Relaxed structures: C

In pure C, a fraction x of the C atoms was replaced by Sn. Every composition used one cell of 8 atoms, and the atoms and the lattice relaxed.

Sn3C5 (P-43m), relaxed in r2SCAN (VASP):
{"group": "P-43m", "cell": {"a": 4.7}, "sites": [["C", "1a", 0, 0, 0], ["C", "4e", 0.2049, 0.2049, 0.2049], ["Sn", "3c", 0, 0.5, 0.5]]}

Sn3C5 (P-43m), relaxed in LDA (GPAW):
{"group": "P-43m", "cell": {"a": 4.633}, "sites": [["C", "1a", 0, 0, 0], ["C", "4e", 0.2031, 0.2031, 0.2031], ["Sn", "3c", 0, 0.5, 0.5]]}

Sn3C5 (P-43m), relaxed in MS0 (VASP):
{"group": "P-43m", "cell": {"a": 4.693}, "sites": [["C", "1a", 0, 0, 0], ["C", "4e", 0.2027, 0.2027, 0.2027], ["Sn", "3c", 0, 0.5, 0.5]]}

SnC (F-43m), relaxed in MS0 (VASP):
{"group": "F-43m", "cell": {"a": 5.063}, "sites": [["C", "4b", 0, 0, 0.5], ["Sn", "4c", 0.25, 0.25, 0.25]]}

Sn7C (P-43m), relaxed in LDA (GPAW):
{"group": "P-43m", "cell": {"a": 6.089}, "sites": [["C", "1b", 0.5, 0.5, 0.5], ["Sn", "3d", 0, 0, 0.5], ["Sn", "4e", 0.2852, 0.2852, 0.2852]]}

Sn7C (P-43m), relaxed in MS0 (VASP):
{"group": "P-43m", "cell": {"a": 6.18}, "sites": [["C", "1b", 0.5, 0.5, 0.5], ["Sn", "3d", 0, 0, 0.5], ["Sn", "4e", 0.284, 0.284, 0.284]]}
